Relaxed structures: NdFeNi4

Hydrostatic pressure was applied to NdFeNi4. The atoms and the lattice relaxed at each pressure.

NdFeNi4 (P-6m2), at 4 GPa, spin-polarized, relaxed in PBEsol (VASP):
{"group": "P-6m2", "cell": {"a": 4.831, "c": 3.878}, "sites": [["Fe", "1a", 0, 0, 0], ["Nd", "1e", "2/3", "1/3", 0], ["Ni", "1c", "1/3", "2/3", 0], ["Ni", "3k", 0.1667, 0.3335, 0.5]]}

NdFeNi4 (P-6m2), at 8 GPa, spin-polarized, relaxed in PBEsol (VASP):
{"group": "P-6m2", "cell": {"a": 4.787, "c": 3.865}, "sites": [["Fe", "1a", 0, 0, 0], ["Nd", "1e", "2/3", "1/3", 0], ["Ni", "1c", "1/3", "2/3", 0], ["Ni", "3k", 0.1667, 0.3334, 0.5]]}
